Relaxed structures: GaAs

One point defect at a time was put into GaAs: Ga vacancy; Ga-on-As antisite; Cu interstitial. The perfect cell has 32 atoms. Its lattice was held, and the atoms relaxed.

A neutral Ga vacancy in GaAs (F-43m), 32-atom cell, spin-polarized, relaxed in r2SCAN (VASP):
{"group": "I-43m", "cell": {"a": 11.339}, "sites": [["As", "8c", 0.1179, 0.1179, 0.1179], ["As", "24g", 0.1256, 0.1256, 0.6257], ["Ga", "6b", 0, 0, 0.5], ["Ga", "24g", 0.0017, 0.247, 0.247]]}

A neutral Ga vacancy in GaAs (F-43m), 32-atom cell, spin-polarized, relaxed in PBEsol (VASP):
{"group": "I-43m", "cell": {"a": 11.326}, "sites": [["As", "8c", 0.1105, 0.1105, 0.1105], ["As", "24g", 0.126, 0.126, 0.6264], ["Ga", "6b", 0, 0, 0.5], ["Ga", "24g", 0.0045, 0.245, 0.245]]}

A neutral Ga-on-As antisite in GaAs (F-43m), 32-atom cell, spin-polarized, relaxed in r2SCAN (VASP):
{"group": "I-43m", "cell": {"a": 11.339}, "sites": [["As", "6b", 0, 0, 0.5], ["As", "24g", 0.0006, 0.2505, 0.7495], ["Ga", "2a", 0, 0, 0], ["Ga", "8c", 0.1245, 0.1245, 0.8755], ["Ga", "24g", 0.1244, 0.1244, 0.3741]]}

A neutral Ga-on-As antisite in GaAs (F-43m), 32-atom cell, spin-polarized, relaxed in PBEsol (VASP):
{"group": "I-43m", "cell": {"a": 11.326}, "sites": [["As", "6b", 0, 0, 0.5], ["As", "24g", 0.0007, 0.2504, 0.7496], ["Ga", "2a", 0, 0, 0], ["Ga", "8c", 0.1242, 0.1242, 0.8758], ["Ga", "24g", 0.1244, 0.1244, 0.3742]]}

A neutral Cu interstitial in GaAs (F-43m), 32-atom cell, relaxed in r2SCAN (VASP):
{"group": "I-43m", "cell": {"a": 11.339}, "sites": [["As", "8c", 0.1274, 0.1274, 0.8726], ["As", "24g", 0.1242, 0.375, 0.625], ["Cu", "2a", 0, 0, 0], ["Ga", "8c", 0.2466, 0.2466, 0.2466], ["Ga", "12d", 0, 0.25, 0.5], ["Ga", "12e", 0, 0, 0.2525]]}

A neutral Cu interstitial in GaAs (F-43m), 32-atom cell, relaxed in PBEsol (VASP):
{"group": "I-43m", "cell": {"a": 11.326}, "sites": [["As", "8c", 0.1276, 0.1276, 0.8724], ["As", "24g", 0.1242, 0.3751, 0.6249], ["Cu", "2a", 0, 0, 0], ["Ga", "8c", 0.2464, 0.2464, 0.2464], ["Ga", "12d", 0, 0.25, 0.5], ["Ga", "12e", 0, 0, 0.2519]]}

A neutral Cu interstitial in GaAs (F-43m), 32-atom cell, relaxed in PBE (CP2K):
{"group": "I-43m", "cell": {"a": 11.539}, "sites": [["As", "8c", 0.1273, 0.1273, 0.8727], ["As", "24g", 0.1245, 0.3752, 0.6248], ["Cu", "2a", 0, 0, 0], ["Ga", "8c", 0.2466, 0.2466, 0.2466], ["Ga", "12d", 0, 0.25, 0.5], ["Ga", "12e", 0, 0, 0.2513]]}
